Tetragonal Cs3Cu2FeF9 from first principles

The starting structure is that of K3MgCu2F9 (P4/mmm), with Mg replaced by Fe, and K replaced by Cs.

VASP relaxed the atoms and the lattice in PBE+U, with PBE PAW potentials (F, Fe_pv, Cu, Cs_sv), a 520 eV cutoff, Gaussian smearing of 0.05 eV, U = 5.3 eV on Fe d and 6×6×2 k-points along the computed cell's own vectors. r2SCAN was run once at that geometry, with no U, from the same starting spins. The spins are collinear and spin–orbit coupling is left out, so no moment has an orbital part. An atom's moment is the part within a sphere round it, so the atoms' moments needn't add up to the cell's. In a test, such moments on V to Ni lay typically 0.2 to 0.4 μB from measured ordered moments. In a test, a search of spin orders like the one below ended with antiparallel spins for three in four known antiferromagnets, and with parallel ones for seven in eight ferromagnets.

Computing times, on virtual CPUs of a shared server
Method | k-points | Work | Runs | Total CPU time
PBE+U (VASP) | 6×6×2 | 1 cell of 15 atoms, relaxed | 5 | 5.9 h
r2SCAN (VASP) | 6×6×2 | 1 cell of 15 atoms, fixed geometry | 1 | 2 h
A total includes any relaxation, mostly from another method's geometry, and further runs for band edges, spin states, other properties or references, whose cells and meshes can differ.

The atoms moved far, or the cell changed much in shape, as it relaxed. So its bonds may not be those of the starting structure. In a metal, r2SCAN tends to overstate moments. The PBE+U formation energy is against the pure elements, each relaxed by the same method but with no U on Fe. It includes the fitted corrections of Wang et al. (2021) that the Materials Project uses: −0.462 eV for each F and −2.256 eV for each Fe. In a test on known compounds, such values lay typically 0.05 eV per atom from measured enthalpies, and over 0.18 in one case of ten. It doesn't show whether the crystal is stable against other compounds.

The crystal is tetragonal, P4/mmm (No. 123), with a = 4.098 Å, c = 15.462 Å. These and the sites are of the conventional cell, and the computed one has 15 atoms.

Element | Site | Position | Spin moment in PBE+U (μB) | Spin moment in r2SCAN (μB)
F | 2f | 0, 1/2, 0 | 0.10 | 0.13
F | 4i | 0, 1/2, 0.3383 | 0.06 | 0.06
F | 2h | 1/2, 1/2, 0.1243 | 0.08 | 0.11
F | 1d | 1/2, 1/2, 1/2 | 0.01 | 0.00
Fe | 1c | 1/2, 1/2, 0 | 4.35 | 4.21
Cu | 2h | 1/2, 1/2, 0.3559 | 0.48 | 0.51
Cs | 2g | 0, 0, 0.1886 | 0.00 | 0.00
Cs | 1b | 0, 0, 1/2 | 0.00 | 0.00

Property | Method and value
Net spin moment of the 15-atom cell | PBE+U gives 6.00 μB, r2SCAN gives 6.00 μB
Formation energy | PBE+U gives −2.479 eV/atom
Volume | PBE+U gives 17.31 Å³ per atom

In PBE+U the state given has parallel spins, and no gap or one of under 0.1 eV. Its spins started with sizes of 5 μB on Fe and 1 μB on Cu. The crystal was first relaxed from a start with parallel spins, and two other patterns of signs were then tried at that geometry. The first state is the one given. The nearest other had antiparallel spins that don't cancel, with a net moment of 3.62 μB for this cell, and lay within 1 meV per atom of Cu or Fe of it, above or below. So small a difference leaves the true order open. The relaxation kept the symmetry of the atoms and their starting spins. Any distortions of under 0.02 Å were then averaged out.